Relaxed structures: Y4Ir7Ge6

The amount of Sn in Y4Ir7Ge6 was varied, by putting it in place of one Ge atom in cells of 34 and 17 atoms. In each cell the atoms and the lattice relaxed.

Y4Ir7Ge6 (Im-3m), relaxed in BLYP (VASP):
{"group": "Im-3m", "cell": {"a": 8.568}, "sites": [["Ge", "12e", 0, 0, 0.3195], ["Ir", "2a", 0, 0, 0], ["Ir", "12d", 0, 0.25, 0.5], ["Y", "8c", 0.25, 0.25, 0.25]]}

Y4Ir7Ge6 (Im-3m), relaxed in HISS (our DFT code):
{"group": "Im-3m", "cell": {"a": 8.304}, "sites": [["Ge", "12e", 0, 0, 0.32], ["Ir", "2a", 0, 0, 0], ["Ir", "12d", 0, 0.25, 0.5], ["Y", "8c", 0.25, 0.25, 0.25]]}

Sn substituting for Ge in Y4Ir7Ge6 (Im-3m), 8.33% Sn, relaxed in r2SCAN (our DFT code):
{"group": "P4mm", "cell": {"a": 8.385, "c": 8.408}, "sites": [["Ge", "1a", 0, 0, 0.3311], ["Ge", "1b", 0.5, 0.5, 0.1838], ["Ge", "1b", 0.5, 0.5, 0.8299], ["Ge", "4e", 0, 0.3199, 0.9971], ["Ge", "4f", 0.1794, 0.5, 0.4947], ["Ir", "1a", 0, 0, 0.021], ["Ir", "1b", 0.5, 0.5, 0.5044], ["Ir", "2c", 0, 0.5, 0.2469], ["Ir", "2c", 0, 0.5, 0.7492], ["Ir", "4e", 0, 0.2538, 0.5008], ["Ir", "4f", 0.2492, 0.5, 0.0025], ["Sn", "1a", 0, 0, 0.6994], ["Y", "4d", 0.2453, 0.2453, 0.2462], ["Y", "4d", 0.261, 0.261, 0.7433]]}

Sn substituting for Ge in Y4Ir7Ge6 (Im-3m), 8.33% Sn, relaxed in PBEsol (our DFT code):
{"group": "P4mm", "cell": {"a": 8.326, "c": 8.355}, "sites": [["Ge", "1a", 0, 0, 0.3299], ["Ge", "1b", 0.5, 0.5, 0.1865], ["Ge", "1b", 0.5, 0.5, 0.8276], ["Ge", "4e", 0, 0.3175, 0.9966], ["Ge", "4f", 0.1818, 0.5, 0.4943], ["Ir", "1a", 0, 0, 0.0221], ["Ir", "1b", 0.5, 0.5, 0.5051], ["Ir", "2c", 0, 0.5, 0.2467], ["Ir", "2c", 0, 0.5, 0.749], ["Ir", "4e", 0, 0.2539, 0.5009], ["Ir", "4f", 0.2492, 0.5, 0.0027], ["Sn", "1a", 0, 0, 0.7015], ["Y", "4d", 0.2451, 0.2451, 0.2461], ["Y", "4d", 0.2611, 0.2611, 0.7432]]}

Sn substituting for Ge in Y4Ir7Ge6 (Im-3m), 8.33% Sn, relaxed in HISS (our DFT code):
{"group": "P4mm", "cell": {"a": 8.326, "c": 8.355}, "sites": [["Ge", "1a", 0, 0, 0.3311], ["Ge", "1b", 0.5, 0.5, 0.1836], ["Ge", "1b", 0.5, 0.5, 0.83], ["Ge", "4e", 0, 0.3195, 0.9972], ["Ge", "4f", 0.1797, 0.5, 0.4949], ["Ir", "1a", 0, 0, 0.0203], ["Ir", "1b", 0.5, 0.5, 0.5048], ["Ir", "2c", 0, 0.5, 0.2472], ["Ir", "2c", 0, 0.5, 0.7493], ["Ir", "4e", 0, 0.254, 0.5007], ["Ir", "4f", 0.249, 0.5, 0.0023], ["Sn", "1a", 0, 0, 0.6989], ["Y", "4d", 0.2451, 0.2451, 0.246], ["Y", "4d", 0.2607, 0.2607, 0.7435]]}

Sn substituting for Ge in Y4Ir7Ge6 (Im-3m), 8.33% Sn, relaxed in HSE06 (our DFT code):
{"group": "P4mm", "cell": {"a": 8.355, "c": 8.383}, "sites": [["Ge", "1a", 0, 0, 0.3311], ["Ge", "1b", 0.5, 0.5, 0.1843], ["Ge", "1b", 0.5, 0.5, 0.8299], ["Ge", "4e", 0, 0.3193, 0.9969], ["Ge", "4f", 0.1799, 0.5, 0.4946], ["Ir", "1a", 0, 0, 0.0209], ["Ir", "1b", 0.5, 0.5, 0.505], ["Ir", "2c", 0, 0.5, 0.247], ["Ir", "2c", 0, 0.5, 0.7492], ["Ir", "4e", 0, 0.2539, 0.5009], ["Ir", "4f", 0.249, 0.5, 0.0025], ["Sn", "1a", 0, 0, 0.6997], ["Y", "4d", 0.2451, 0.2451, 0.246], ["Y", "4d", 0.261, 0.261, 0.7433]]}

Sn substituting for Ge in Y4Ir7Ge6 (Im-3m), 16.7% Sn, relaxed in r2SCAN (our DFT code):
{"group": "I4mm", "cell": {"a": 8.409, "c": 8.453}, "sites": [["Ge", "2a", 0, 0, 0.6619], ["Ge", "8d", 0, 0.3208, 0.0071], ["Ir", "2a", 0, 0, 0.9765], ["Ir", "4b", 0, 0.5, 0.2535], ["Ir", "8d", 0, 0.2542, 0.4977], ["Sn", "2a", 0, 0, 0.2982], ["Y", "8c", 0.2361, 0.2361, 0.7593]]}

Sn substituting for Ge in Y4Ir7Ge6 (Im-3m), 16.7% Sn, relaxed in PBEsol (our DFT code):
{"group": "I4mm", "cell": {"a": 8.348, "c": 8.402}, "sites": [["Ge", "2a", 0, 0, 0.6632], ["Ge", "8d", 0, 0.3183, 0.0077], ["Ir", "2a", 0, 0, 0.9751], ["Ir", "4b", 0, 0.5, 0.2538], ["Ir", "8d", 0, 0.2543, 0.4975], ["Sn", "2a", 0, 0, 0.296], ["Y", "8c", 0.236, 0.236, 0.7594]]}

Sn substituting for Ge in Y4Ir7Ge6 (Im-3m), 16.7% Sn, relaxed in BLYP (VASP):
{"group": "I4mm", "cell": {"a": 8.62, "c": 8.664}, "sites": [["Ge", "2a", 0, 0, 0.6594], ["Ge", "8d", 0, 0.3207, 0.0083], ["Ir", "2a", 0, 0, 0.9733], ["Ir", "4b", 0, 0.5, 0.2536], ["Ir", "8d", 0, 0.2543, 0.4964], ["Sn", "2a", 0, 0, 0.2959], ["Y", "8c", 0.2341, 0.2341, 0.7613]]}

Sn substituting for Ge in Y4Ir7Ge6 (Im-3m), 16.7% Sn, relaxed in HISS (our DFT code):
{"group": "I4mm", "cell": {"a": 8.351, "c": 8.399}, "sites": [["Ge", "2a", 0, 0, 0.662], ["Ge", "8d", 0, 0.3205, 0.0067], ["Ir", "2a", 0, 0, 0.9772], ["Ir", "4b", 0, 0.5, 0.2531], ["Ir", "8d", 0, 0.2543, 0.4981], ["Sn", "2a", 0, 0, 0.2988], ["Y", "8c", 0.2363, 0.2363, 0.7592]]}

Sn substituting for Ge in Y4Ir7Ge6 (Im-3m), 16.7% Sn, relaxed in HSE06 (our DFT code):
{"group": "I4mm", "cell": {"a": 8.379, "c": 8.427}, "sites": [["Ge", "2a", 0, 0, 0.6619], ["Ge", "8d", 0, 0.3203, 0.0072], ["Ir", "2a", 0, 0, 0.9764], ["Ir", "4b", 0, 0.5, 0.2534], ["Ir", "8d", 0, 0.2542, 0.4977], ["Sn", "2a", 0, 0, 0.2978], ["Y", "8c", 0.2361, 0.2361, 0.7594]]}
